Relaxed structures: MoCr8

In MoCr8, every Mo atom was replaced by Nb, Ta or Re. Each began in the structure of MoCr8, and the atoms and the lattice relaxed within its symmetry.

MoCr8 (I4/mmm), relaxed in PBEsol (Quantum ESPRESSO):
{"group": "I4/mmm", "cell": {"a": 8.565, "c": 2.859}, "sites": [["Cr", "8h", 0.1712, 0.1712, 0.5], ["Cr", "8i", 0, 0.337, 0], ["Mo", "2a", 0, 0, 0]]}

NbCr8 (I4/mmm), relaxed in PBEsol (Quantum ESPRESSO):
{"group": "I4/mmm", "cell": {"a": 8.625, "c": 2.873}, "sites": [["Cr", "8h", 0.1737, 0.1737, 0.5], ["Cr", "8i", 0, 0.3385, 0], ["Nb", "2a", 0, 0, 0]]}

TaCr8 (I4/mmm), relaxed in PBEsol (Quantum ESPRESSO):
{"group": "I4/mmm", "cell": {"a": 8.626, "c": 2.879}, "sites": [["Cr", "8h", 0.1739, 0.1739, 0.5], ["Cr", "8i", 0, 0.3382, 0], ["Ta", "2a", 0, 0, 0]]}

ReCr8 (I4/mmm), relaxed in PBEsol (Quantum ESPRESSO):
{"group": "I4/mmm", "cell": {"a": 8.552, "c": 2.851}, "sites": [["Cr", "8h", 0.1708, 0.1708, 0.5], ["Cr", "8i", 0, 0.3359, 0], ["Re", "2a", 0, 0, 0]]}
